Relaxed structures from a DFT study of Se on C's site in C (Fd-3m)

They can include metastable forms and reference structures, such as a clean host or a free molecule. Learned potentials proposed many of the starting structures, and made any amorphous part.

A periodic cell (C279Se, charge +2), relaxed in r2SCAN:
280
Lattice="0 -7.1195 10.6792 -7.1195 -10.6792 0 10.6792 0 -7.1195" pbc="T T T"
Se 4.005 -10.235 -6.675
C 9.299 -1.381 -6.678
C 4.895 -7.545 -5.784
C 6.677 -5.779 -5.785
C 8.452 -4.009 -5.785
C 8.436 -0.446 -5.784
C 2.978 -9.207 -5.648
C 5.788 -6.666 -4.891
C 7.564 -4.894 -4.892
C 5.783 -3.115 -4.894
C 9.341 -3.122 -4.891
C 7.557 -1.339 -4.891
C 2.179 -10.231 -4.849
C 4.001 -8.408 -4.849
C 3.114 -11.124 -3.986
C 1.306 -9.337 -3.975
C 4.895 -9.342 -3.987
C 6.675 -7.562 -4.004
C 3.108 -7.534 -3.975
C 4.894 -5.777 -4.001
C 6.674 -4.003 -4.004
C 4.894 -2.225 -4.005
C 8.453 -2.226 -4.004
C 6.67 -0.444 -4.002
C 2.221 -12.018 -3.107
C 0.431 -10.234 -3.1
C 4.004 -10.233 -3.102
C 2.218 -8.447 -3.099
C 5.787 -8.449 -3.108
C 0.444 -6.672 -3.113
C 4.004 -6.659 -3.101
C 7.565 -6.673 -3.115
C 2.226 -4.892 -3.113
C 5.786 -4.891 -3.114
C 4.006 -3.115 -3.115
C 7.564 -3.115 -3.114
C 5.785 -1.337 -3.115
C 3.115 -12.906 -2.22
C -2.219 -11.124 -2.227
C 1.332 -11.123 -2.218
C 4.897 -11.124 -2.219
C -0.45 -9.342 -2.217
C 3.111 -9.341 -2.216
C 1.331 -7.559 -2.216
C 4.892 -7.56 -2.221
C -0.444 -5.784 -2.225
C 3.114 -5.777 -2.217
C 6.674 -5.783 -2.226
C 1.335 -4.008 -2.226
C 4.895 -4.003 -2.224
C 8.454 -4.005 -2.226
C 3.117 -2.226 -2.226
C 6.676 -2.225 -2.225
C 2.223 -13.794 -1.335
C 0.445 -12.015 -1.333
C 4.004 -12.011 -1.335
C -1.333 -10.234 -1.332
C 2.223 -10.233 -1.33
C 5.785 -10.233 -1.332
C 0.444 -8.453 -1.33
C 4.003 -8.452 -1.331
C 7.563 -8.454 -1.338
C -3.1 -8.448 -1.34
C -1.331 -6.672 -1.334
C 2.225 -6.672 -1.33
C 5.782 -6.673 -1.337
C 0.447 -4.897 -1.335
C 4.007 -4.893 -1.332
C 7.564 -4.894 -1.338
C 2.23 -3.122 -1.337
C 5.788 -3.116 -1.336
C 4.013 -1.339 -1.338
C 3.115 -14.682 -0.45
C 4.896 -12.897 -0.452
C 6.666 -7.565 -0.452
C -3.976 -7.534 -0.451
C 8.451 -5.785 -0.452
C 1.335 -12.904 -0.444
C -3.985 -11.124 -0.445
C -0.443 -11.124 -0.443
C 3.113 -11.123 -0.443
C -2.217 -9.341 -0.445
C 1.334 -9.342 -0.442
C 4.892 -9.344 -0.444
C -0.443 -7.562 -0.443
C 3.113 -7.563 -0.442
C -2.218 -5.778 -0.446
C 1.335 -5.785 -0.442
C 4.894 -5.785 -0.444
C -0.445 -4.011 -0.447
C 3.119 -4.009 -0.442
C 6.676 -4.005 -0.446
C 1.337 -2.243 -0.445
C 4.902 -2.228 -0.444
C 0.445 -13.794 0.444
C 4.005 -13.78 0.43
C -1.33 -12.015 0.445
C 2.223 -12.012 0.445
C 5.784 -12.01 0.442
C -3.101 -10.234 0.447
C 0.446 -10.233 0.446
C 4.003 -10.233 0.445
C -1.33 -8.452 0.447
C 2.225 -8.454 0.447
C 5.78 -8.455 0.442
C -4.849 -8.408 0.442
C -3.1 -6.66 0.446
C 0.446 -6.675 0.447
C 4.004 -6.675 0.446
C 7.551 -6.676 0.43
C -1.332 -4.895 0.446
C 2.227 -4.899 0.447
C 5.787 -4.898 0.444
C 9.341 -4.892 0.437
C 0.447 -3.127 0.446
C 4.02 -3.129 0.446
C 2.272 -1.38 0.449
C 1.334 -14.683 1.333
C -3.974 -12.933 1.342
C -0.442 -12.905 1.335
C 3.115 -12.898 1.331
C -2.215 -11.126 1.338
C 1.335 -11.122 1.335
C 4.892 -11.123 1.332
C -3.986 -9.343 1.336
C -0.442 -9.343 1.336
C 3.114 -9.343 1.335
C 6.666 -9.348 1.33
C -2.219 -7.56 1.335
C 1.336 -7.564 1.336
C 4.892 -7.566 1.334
C 8.425 -7.572 1.305
C -0.443 -5.786 1.336
C 3.116 -5.787 1.336
C 6.671 -5.787 1.331
C 10.234 -5.784 1.315
C 1.339 -4.013 1.339
C 4.902 -4.013 1.336
C -0.445 -2.243 1.336
C -5.647 -11.261 1.472
C 4.008 -15.529 2.179
C -1.332 -13.796 2.224
C 2.221 -13.786 2.22
C -3.099 -12.02 2.231
C 0.445 -12.012 2.223
C 4.003 -12.01 2.223
C -1.33 -10.233 2.226
C 2.224 -10.232 2.224
C 5.779 -10.236 2.223
C 0.447 -8.454 2.226
C 4.003 -8.455 2.224
C 7.549 -8.461 2.218
C -3.107 -8.449 2.229
C -1.332 -6.674 2.227
C 2.226 -6.676 2.225
C 5.781 -6.676 2.223
C 9.299 -6.678 2.178
C 0.446 -4.899 2.227
C 4.007 -4.899 2.225
C 7.558 -4.892 2.22
C 2.232 -3.13 2.232
C -6.671 -12.06 2.271
C -4.849 -10.236 2.27
C 1.317 -16.464 3.113
C -0.448 -14.682 3.115
C 3.114 -14.665 3.113
C -5.778 -12.933 3.144
C -2.218 -12.908 3.118
C 1.332 -12.898 3.114
C 4.895 -12.897 3.112
C -3.975 -11.13 3.144
C -0.443 -11.123 3.115
C 3.114 -11.121 3.113
C 6.667 -11.129 3.112
C 8.425 -9.373 3.108
C -2.219 -9.344 3.118
C 1.335 -9.344 3.114
C 4.892 -9.345 3.113
C -0.443 -7.564 3.115
C 3.115 -7.565 3.114
C 6.666 -7.568 3.111
C -2.225 -5.785 3.115
C 1.337 -5.787 3.116
C 4.894 -5.787 3.114
C -0.444 -4.011 3.118
C 3.12 -4.013 3.119
C -1.337 -15.574 4.003
C 2.179 -15.528 4.007
C -3.112 -13.796 4.006
C 0.432 -13.78 4.004
C 4.003 -13.781 4.004
C -4.888 -12.019 4.019
C -1.333 -12.011 4.006
C 2.224 -12.009 4.003
C 5.782 -12.013 4.005
C -3.101 -10.233 4.018
C 0.446 -10.233 4.004
C 4.004 -10.233 4.003
C 7.55 -10.248 4.005
C -1.332 -8.453 4.004
C 2.226 -8.455 4.003
C 5.78 -8.457 4.004
C 0.446 -6.676 4.004
C 4.005 -6.677 4.004
C 7.552 -6.675 4.003
C -1.336 -4.897 4.005
C 2.227 -4.9 4.006
C 0.445 -3.129 4.018
C -0.451 -16.462 4.895
C -2.224 -14.684 4.894
C 1.306 -14.654 4.901
C -4 -12.907 4.9
C -0.45 -12.898 4.895
C 3.112 -12.894 4.897
C -2.219 -11.124 4.9
C 1.334 -11.122 4.894
C 4.893 -11.121 4.894
C -4.003 -9.344 4.898
C -0.444 -9.345 4.893
C 3.115 -9.344 4.892
C 6.668 -9.347 4.894
C -2.226 -7.565 4.892
C 1.336 -7.565 4.891
C 4.893 -7.566 4.893
C -0.445 -5.786 4.892
C 3.117 -5.787 4.893
C 1.337 -4.012 4.9
C -3.112 -15.574 5.78
C 0.431 -15.567 5.79
C -4.892 -13.794 5.784
C -1.337 -13.792 5.785
C 2.219 -13.778 5.791
C -3.112 -12.014 5.787
C 0.444 -12.013 5.782
C 4.005 -12.009 5.786
C -1.332 -10.236 5.783
C 2.226 -10.234 5.782
C 0.447 -8.456 5.779
C 4.005 -8.456 5.782
C -1.336 -6.675 5.779
C 2.227 -6.677 5.78
C 5.784 -6.675 5.782
C 0.445 -4.898 5.783
C -2.218 -16.462 6.668
C -4 -14.681 6.668
C -0.45 -14.679 6.678
C -2.225 -12.904 6.674
C 1.331 -12.896 6.678
C -4.005 -11.123 6.673
C -0.445 -11.129 6.669
C 3.114 -11.121 6.675
C -2.228 -9.348 6.667
C 1.335 -9.347 6.668
C -0.447 -7.567 6.665
C 3.119 -7.564 6.668
C 1.338 -5.784 6.667
C -4.888 -15.569 7.55
C -1.341 -8.461 7.548
C -3.1 -17.354 7.55
C -1.334 -15.572 7.565
C -3.113 -13.792 7.563
C -1.335 -12.017 7.562
C -3.117 -10.235 7.562
C 0.446 -10.248 7.551
C 2.23 -8.459 7.556
C 0.446 -6.676 7.551
C -3.975 -16.457 8.425
C -5.778 -14.655 8.424
C -4.002 -12.898 8.449
C -2.228 -11.13 8.449
C -0.451 -9.373 8.425
C 1.336 -7.566 8.435
C -2.219 -14.679 8.452
C -4.848 -17.351 9.299
C -4.889 -13.779 9.338
C -3.115 -12.014 9.342
C -1.34 -10.249 9.338
C 0.443 -8.5 9.298
C -5.647 -16.327 10.097
C -0.582 -7.702 10.097

A periodic cell (C279Se), relaxed in r2SCAN:
280
Lattice="0 -7.1195 10.6792 -7.1195 -10.6792 0 10.6792 0 -7.1195" pbc="T T T"
C 9.318 -1.399 -6.743
Se 3.809 -10.283 -6.627
C 4.89 -7.531 -5.761
C 6.676 -5.776 -5.781
C 8.454 -4.007 -5.789
C 8.491 -0.422 -5.806
C 2.988 -9.048 -5.521
C 5.788 -6.655 -4.885
C 7.568 -4.89 -4.894
C 5.792 -3.107 -4.897
C 9.348 -3.114 -4.903
C 7.586 -1.324 -4.903
C 2.199 -10.165 -4.829
C 3.997 -8.342 -4.792
C 3.12 -11.101 -3.991
C 1.307 -9.316 -3.954
C 4.894 -9.321 -3.973
C 6.673 -7.557 -4
C 4.897 -5.763 -3.99
C 6.681 -3.995 -4.005
C 4.901 -2.22 -4.007
C 8.464 -2.215 -4.012
C 6.684 -0.438 -4.006
C 3.12 -7.484 -3.925
C 2.228 -12.004 -3.113
C 0.433 -10.223 -3.093
C 4.007 -10.219 -3.098
C 2.219 -8.423 -3.076
C 5.787 -8.443 -3.099
C 0.442 -6.67 -3.107
C 7.565 -6.671 -3.115
C 4.005 -6.626 -3.068
C 2.227 -4.886 -3.106
C 5.791 -4.881 -3.111
C 4.011 -3.109 -3.115
C 7.572 -3.107 -3.118
C 5.791 -1.331 -3.117
C 3.116 -12.901 -2.223
C -2.223 -11.123 -2.225
C 1.334 -11.117 -2.218
C 4.894 -11.12 -2.219
C -0.455 -9.34 -2.211
C 3.112 -9.329 -2.208
C 1.33 -7.55 -2.202
C 4.893 -7.548 -2.209
C -0.449 -5.789 -2.226
C 3.119 -5.758 -2.195
C 6.676 -5.778 -2.224
C 1.335 -4.013 -2.233
C 4.9 -3.995 -2.22
C 8.457 -4 -2.228
C 3.118 -2.226 -2.229
C 6.68 -2.219 -2.226
C 2.225 -13.792 -1.336
C 0.447 -12.011 -1.332
C 4.004 -12.01 -1.334
C -1.34 -10.232 -1.327
C 2.224 -10.228 -1.327
C 5.783 -10.233 -1.332
C -3.12 -8.455 -1.333
C 7.562 -8.457 -1.342
C 0.44 -8.449 -1.322
C 4.004 -8.445 -1.324
C -1.339 -6.677 -1.333
C 2.224 -6.662 -1.317
C 5.785 -6.669 -1.332
C 0.445 -4.902 -1.338
C 4.011 -4.881 -1.319
C 7.567 -4.891 -1.338
C 2.232 -3.126 -1.339
C 5.791 -3.109 -1.333
C 4.005 -1.336 -1.337
C 6.667 -7.565 -0.455
C 8.453 -5.787 -0.454
C -0.447 -4.019 -0.457
C 1.336 -2.255 -0.465
C 3.114 -14.685 -0.45
C 1.336 -12.903 -0.443
C 4.892 -12.901 -0.449
C -4.006 -11.126 -0.444
C -0.446 -11.122 -0.442
C 3.113 -11.121 -0.442
C -2.231 -9.344 -0.441
C 1.333 -9.34 -0.438
C 4.892 -9.342 -0.442
C -4.004 -7.552 -0.441
C -0.45 -7.563 -0.439
C 3.116 -7.557 -0.434
C -2.227 -5.786 -0.446
C 1.334 -5.782 -0.436
C 4.9 -5.781 -0.437
C 3.121 -4.003 -0.438
C 6.68 -4.003 -0.443
C 4.899 -2.223 -0.443
C 0.45 -13.795 0.447
C 4.001 -13.787 0.436
C -1.333 -12.014 0.447
C 2.224 -12.011 0.446
C 5.781 -12.015 0.443
C -3.119 -10.235 0.448
C 0.444 -10.232 0.448
C 4.003 -10.233 0.446
C -1.34 -8.454 0.449
C 5.782 -8.457 0.442
C -3.115 -6.669 0.447
C 0.443 -6.675 0.45
C 7.553 -6.682 0.422
C -1.335 -4.899 0.442
C 9.345 -4.9 0.438
C 0.449 -3.131 0.433
C 2.25 -1.368 0.445
C 2.225 -8.451 0.451
C -4.893 -8.432 0.453
C 4.009 -6.672 0.452
C 2.228 -4.896 0.451
C 5.795 -4.896 0.45
C 4.018 -3.123 0.45
C 1.342 -14.688 1.338
C -3.987 -12.927 1.336
C -0.442 -12.905 1.336
C 3.113 -12.9 1.335
C -2.226 -11.126 1.337
C 1.334 -11.121 1.335
C 4.891 -11.125 1.334
C 6.668 -9.352 1.325
C -4.009 -9.345 1.338
C -0.447 -9.343 1.336
C 3.116 -9.342 1.336
C -2.228 -7.563 1.337
C 1.334 -7.563 1.338
C 4.899 -7.565 1.336
C 8.427 -7.585 1.285
C -0.447 -5.786 1.335
C 3.118 -5.785 1.34
C 6.686 -5.79 1.336
C 10.233 -5.803 1.313
C 1.336 -4.011 1.336
C 4.905 -4.011 1.338
C -0.439 -2.236 1.314
C -5.67 -11.231 1.442
C 9.319 -6.734 2.146
C 3.994 -15.551 2.2
C -1.328 -13.799 2.226
C 2.225 -13.789 2.229
C -3.109 -12.02 2.229
C 0.446 -12.011 2.224
C 4.003 -12.011 2.225
C -1.337 -10.234 2.224
C 2.225 -10.232 2.224
C 5.781 -10.238 2.221
C -3.119 -8.451 2.228
C 0.444 -8.454 2.225
C 4.008 -8.454 2.225
C 7.556 -8.471 2.206
C -1.337 -6.675 2.225
C 2.227 -6.675 2.227
C 5.794 -6.677 2.225
C 0.445 -4.898 2.225
C 4.012 -4.899 2.228
C 7.587 -4.903 2.231
C 2.228 -3.126 2.23
C -6.668 -12.044 2.255
C -4.872 -10.234 2.259
C 1.368 -16.481 3.132
C -0.436 -14.687 3.118
C 3.113 -14.664 3.132
C -5.785 -12.929 3.14
C -2.221 -12.909 3.116
C 1.332 -12.897 3.116
C 4.89 -12.898 3.118
C -3.991 -11.124 3.138
C -0.447 -11.124 3.111
C 3.115 -11.12 3.114
C 6.666 -11.134 3.111
C 8.428 -9.392 3.087
C -2.227 -9.344 3.114
C 1.335 -9.344 3.112
C 4.899 -9.343 3.112
C -0.446 -7.565 3.113
C 3.119 -7.565 3.114
C 6.686 -7.568 3.11
C -2.225 -5.782 3.114
C 1.335 -5.787 3.114
C 4.903 -5.787 3.115
C -0.444 -4.006 3.113
C 3.118 -4.011 3.117
C -1.327 -15.577 4.005
C -3.114 -13.798 4.005
C 0.431 -13.775 4.008
C 4.003 -13.776 4.016
C -4.894 -12.018 4.015
C -1.339 -12.014 4.002
C 2.225 -12.007 4.005
C 5.782 -12.013 4.004
C 7.554 -10.253 3.993
C -3.11 -10.234 4.013
C 0.444 -10.235 3.998
C 4.009 -10.231 4.003
C -1.337 -8.455 4
C 2.228 -8.455 4
C 5.794 -8.453 4.001
C 0.445 -6.677 4.001
C 4.011 -6.676 4.003
C 7.583 -6.673 4.003
C -1.334 -4.894 4.002
C 2.227 -4.9 4.005
C 0.446 -3.126 4.015
C 2.199 -15.497 4.063
C -0.435 -16.461 4.897
C -2.224 -14.688 4.893
C 1.306 -14.636 4.915
C -4.005 -12.908 4.898
C -0.455 -12.901 4.888
C 3.112 -12.885 4.907
C -2.227 -11.128 4.892
C 1.334 -11.123 4.889
C 4.898 -11.117 4.895
C -4.006 -9.341 4.899
C -0.446 -9.349 4.884
C 3.119 -9.343 4.889
C 6.685 -9.34 4.889
C -2.227 -7.565 4.889
C 1.336 -7.568 4.888
C 4.903 -7.564 4.891
C -0.445 -5.787 4.89
C 3.118 -5.788 4.892
C 1.334 -4.013 4.899
C -3.113 -15.577 5.782
C 0.435 -15.557 5.801
C -4.896 -13.798 5.785
C -1.341 -13.795 5.784
C 2.219 -13.757 5.813
C -3.117 -12.019 5.784
C 0.441 -12.02 5.773
C 4.008 -12 5.791
C -1.337 -10.246 5.77
C 2.229 -10.235 5.776
C 0.446 -8.463 5.771
C 4.012 -8.454 5.778
C -1.336 -6.679 5.775
C 2.228 -6.679 5.778
C 5.793 -6.673 5.782
C 0.445 -4.9 5.783
C -0.446 -11.148 6.648
C -2.221 -16.465 6.672
C -4.007 -14.688 6.672
C -0.453 -14.678 6.682
C -2.231 -12.913 6.671
C 1.331 -12.888 6.684
C -4.009 -11.128 6.672
C 3.117 -11.116 6.678
C -2.23 -9.358 6.654
C 1.336 -9.357 6.655
C -0.448 -7.578 6.655
C 3.12 -7.569 6.664
C 1.335 -5.791 6.666
C 0.444 -10.278 7.518
C -1.341 -8.485 7.525
C 2.231 -8.463 7.546
C 0.445 -6.689 7.545
C -3.11 -17.356 7.556
C -4.898 -15.577 7.557
C -1.34 -15.572 7.57
C -3.121 -13.8 7.565
C -1.34 -12.029 7.553
C -3.118 -10.244 7.555
C -4 -16.469 8.441
C -5.793 -14.669 8.437
C -2.231 -11.145 8.44
C -0.44 -9.423 8.375
C 1.332 -7.588 8.42
C -2.23 -14.686 8.457
C -4.011 -12.908 8.452
C 0.438 -8.556 9.233
C -4.891 -17.362 9.321
C -4.901 -13.79 9.343
C -3.121 -12.023 9.339
C -1.341 -10.271 9.313
C -0.569 -7.825 9.939
C -5.729 -16.382 10.151

A periodic cell (C279Se, charge -1, atomic moments summing to 0.5 μB), relaxed in r2SCAN:
280
Lattice="0 -7.1195 10.6792 -7.1195 -10.6792 0 10.6792 0 -7.1195" pbc="T T T"
Se 3.761 -10.239 -6.67
C 9.312 -1.408 -6.742
C 4.89 -7.534 -5.763
C 6.674 -5.777 -5.781
C 8.452 -4.007 -5.789
C 8.482 -0.424 -5.804
C 2.964 -9.054 -5.503
C 5.785 -6.658 -4.886
C 7.567 -4.891 -4.894
C 5.789 -3.108 -4.896
C 9.348 -3.113 -4.904
C 7.582 -1.324 -4.903
C 2.192 -10.165 -4.822
C 3.987 -8.35 -4.793
C 3.117 -11.099 -3.999
C 1.297 -9.317 -3.951
C 4.888 -9.323 -3.98
C 6.671 -7.559 -4.001
C 4.895 -5.764 -3.991
C 6.679 -3.996 -4.005
C 4.899 -2.221 -4.005
C 8.463 -2.215 -4.012
C 6.681 -0.439 -4.005
C 3.116 -7.485 -3.928
C 2.227 -12.004 -3.115
C 0.427 -10.223 -3.09
C 4.003 -10.219 -3.103
C 2.213 -8.422 -3.076
C 5.782 -8.445 -3.104
C 0.44 -6.669 -3.107
C 7.563 -6.672 -3.115
C 4.001 -6.626 -3.069
C 2.224 -4.885 -3.105
C 5.789 -4.882 -3.111
C 4.008 -3.109 -3.113
C 7.571 -3.107 -3.118
C 5.789 -1.331 -3.116
C 3.114 -12.901 -2.225
C -2.223 -11.123 -2.225
C 1.332 -11.117 -2.218
C 4.891 -11.12 -2.222
C -0.458 -9.341 -2.209
C 3.109 -9.329 -2.21
C 1.327 -7.55 -2.201
C 4.889 -7.549 -2.212
C -0.451 -5.788 -2.226
C 3.117 -5.757 -2.195
C 6.674 -5.779 -2.224
C 1.333 -4.011 -2.232
C 4.899 -3.996 -2.219
C 8.456 -4.001 -2.227
C 3.117 -2.225 -2.226
C 6.679 -2.22 -2.225
C 2.225 -13.793 -1.335
C 0.447 -12.012 -1.331
C 4.002 -12.01 -1.336
C -1.341 -10.232 -1.326
C 2.221 -10.228 -1.327
C 5.779 -10.233 -1.335
C -3.116 -8.452 -1.335
C 7.559 -8.458 -1.343
C 0.438 -8.448 -1.322
C 4 -8.446 -1.326
C -1.339 -6.675 -1.333
C 2.222 -6.661 -1.317
C 5.781 -6.67 -1.333
C 0.443 -4.9 -1.338
C 4.008 -4.881 -1.318
C 7.567 -4.893 -1.337
C 2.229 -3.123 -1.337
C 5.79 -3.111 -1.332
C 4.006 -1.335 -1.336
C 6.663 -7.565 -0.456
C 8.452 -5.789 -0.451
C -0.449 -4.017 -0.456
C 1.333 -2.252 -0.463
C 3.114 -14.687 -0.446
C 1.335 -12.905 -0.442
C 4.889 -12.902 -0.45
C -4.002 -11.124 -0.444
C -0.446 -11.123 -0.441
C 3.111 -11.122 -0.443
C -2.23 -9.342 -0.44
C 1.331 -9.34 -0.438
C 4.888 -9.343 -0.444
C -0.451 -7.562 -0.438
C 3.113 -7.557 -0.435
C -3.996 -7.546 -0.438
C -2.226 -5.783 -0.445
C 1.332 -5.781 -0.436
C 4.898 -5.781 -0.438
C 3.119 -4.002 -0.437
C 6.68 -4.005 -0.442
C 4.899 -2.224 -0.443
C 0.45 -13.797 0.449
C 4.003 -13.788 0.438
C -1.332 -12.015 0.448
C 2.223 -12.014 0.447
C 5.778 -12.016 0.442
C -3.118 -10.234 0.448
C 0.443 -10.232 0.448
C 4 -10.234 0.446
C -1.339 -8.453 0.449
C 5.778 -8.458 0.441
C -4.877 -8.43 0.447
C -3.11 -6.664 0.446
C 0.442 -6.673 0.45
C 7.549 -6.685 0.422
C -1.335 -4.896 0.442
C 9.347 -4.905 0.445
C 0.446 -3.127 0.433
C 2.249 -1.361 0.446
C 2.223 -8.451 0.45
C 4.006 -6.672 0.451
C 2.226 -4.894 0.451
C 5.794 -4.898 0.45
C 4.018 -3.123 0.451
C 1.342 -14.692 1.341
C -3.988 -12.925 1.332
C -0.442 -12.907 1.337
C 3.112 -12.904 1.338
C -2.225 -11.126 1.337
C 1.333 -11.122 1.335
C 4.888 -11.126 1.334
C 6.663 -9.354 1.325
C -4.005 -9.344 1.337
C -0.448 -9.343 1.337
C 3.113 -9.343 1.336
C -2.227 -7.562 1.337
C 1.333 -7.563 1.338
C 4.896 -7.565 1.336
C 8.418 -7.591 1.282
C -0.447 -5.785 1.336
C 3.117 -5.785 1.339
C 6.683 -5.791 1.336
C 10.237 -5.81 1.328
C 1.335 -4.009 1.335
C 4.904 -4.012 1.337
C -0.442 -2.232 1.312
C -5.667 -11.224 1.426
C 4.006 -15.558 2.209
C -1.329 -13.8 2.226
C 2.226 -13.795 2.232
C -6.668 -12.033 2.241
C -3.111 -12.019 2.228
C 0.445 -12.013 2.224
C 4 -12.014 2.226
C -4.875 -10.236 2.248
C -1.337 -10.234 2.225
C 2.224 -10.233 2.225
C 5.777 -10.241 2.221
C -3.119 -8.451 2.227
C 0.443 -8.454 2.226
C 4.005 -8.455 2.225
C 7.549 -8.475 2.205
C -1.337 -6.674 2.226
C 2.225 -6.675 2.227
C 5.791 -6.679 2.225
C 9.312 -6.744 2.152
C 0.444 -4.897 2.224
C 4.01 -4.899 2.227
C 7.581 -4.905 2.232
C 2.228 -3.123 2.228
C 1.362 -16.484 3.134
C -0.439 -14.688 3.117
C 3.115 -14.676 3.138
C -5.787 -12.923 3.132
C -2.223 -12.908 3.114
C 1.331 -12.9 3.117
C 4.888 -12.902 3.119
C -3.995 -11.121 3.132
C -0.448 -11.124 3.112
C 3.113 -11.122 3.115
C 6.661 -11.137 3.112
C 8.417 -9.398 3.09
C -2.227 -9.344 3.114
C 1.334 -9.344 3.113
C 4.895 -9.345 3.113
C -0.447 -7.564 3.114
C 3.116 -7.565 3.114
C 6.681 -7.57 3.11
C -2.226 -5.783 3.115
C 1.334 -5.786 3.115
C 4.9 -5.788 3.115
C -0.445 -4.005 3.112
C 3.116 -4.01 3.115
C -1.33 -15.576 4.005
C -3.116 -13.797 4.003
C 0.426 -13.775 4.009
C 4.002 -13.781 4.018
C -4.896 -12.016 4.011
C -1.342 -12.013 4.002
C 2.223 -12.009 4.006
C 5.778 -12.016 4.005
C 7.547 -10.257 3.994
C -3.113 -10.233 4.011
C 0.443 -10.236 3.999
C 4.006 -10.232 4.003
C -1.338 -8.456 4
C 2.226 -8.455 4.001
C 5.79 -8.455 4.001
C 0.445 -6.676 4.002
C 4.008 -6.676 4.003
C 7.577 -6.675 4.004
C -1.335 -4.894 4.002
C 2.225 -4.899 4.005
C 0.445 -3.124 4.012
C 2.191 -15.502 4.069
C -0.438 -16.461 4.897
C -2.226 -14.687 4.892
C 1.297 -14.632 4.917
C -4.008 -12.906 4.895
C -0.459 -12.899 4.887
C 3.11 -12.887 4.907
C -2.229 -11.127 4.89
C 1.332 -11.123 4.889
C 4.895 -11.119 4.896
C -4.009 -9.341 4.896
C -0.448 -9.349 4.885
C 3.117 -9.344 4.89
C 6.681 -9.342 4.89
C -2.228 -7.565 4.89
C 1.335 -7.567 4.889
C 4.9 -7.565 4.892
C -0.447 -5.787 4.891
C 3.116 -5.788 4.892
C 1.332 -4.012 4.898
C -3.114 -15.577 5.781
C 0.429 -15.556 5.802
C -4.898 -13.797 5.783
C -1.344 -13.794 5.783
C 2.214 -13.756 5.813
C -3.12 -12.018 5.783
C 0.438 -12.019 5.773
C 4.005 -12.002 5.792
C -1.34 -10.247 5.77
C 2.227 -10.234 5.778
C 0.444 -8.462 5.773
C 4.01 -8.454 5.78
C -1.337 -6.679 5.778
C 2.226 -6.678 5.78
C 5.791 -6.673 5.782
C 0.444 -4.901 5.784
C -0.449 -11.148 6.648
C -2.221 -16.465 6.67
C -4.008 -14.688 6.671
C -0.456 -14.677 6.682
C -2.234 -12.912 6.67
C 1.328 -12.887 6.685
C -4.012 -11.128 6.67
C 3.115 -11.116 6.679
C -2.233 -9.359 6.653
C 1.334 -9.356 6.658
C -0.449 -7.579 6.658
C 3.119 -7.568 6.666
C 1.334 -5.792 6.669
C 0.441 -10.277 7.519
C -1.346 -8.486 7.525
C -3.107 -17.355 7.555
C -4.897 -15.576 7.558
C -1.342 -15.571 7.57
C -3.122 -13.799 7.564
C -1.343 -12.029 7.552
C -3.121 -10.245 7.554
C 2.228 -8.461 7.55
C 0.445 -6.69 7.551
C -3.995 -16.47 8.438
C -5.79 -14.669 8.438
C -2.234 -11.145 8.44
C -0.443 -9.42 8.377
C 1.331 -7.585 8.427
C -2.229 -14.684 8.456
C -4.012 -12.907 8.453
C 0.429 -8.557 9.242
C -4.876 -17.355 9.323
C -4.899 -13.79 9.344
C -3.122 -12.023 9.339
C -1.346 -10.273 9.313
C -0.594 -7.851 9.949
C -5.68 -16.372 10.15
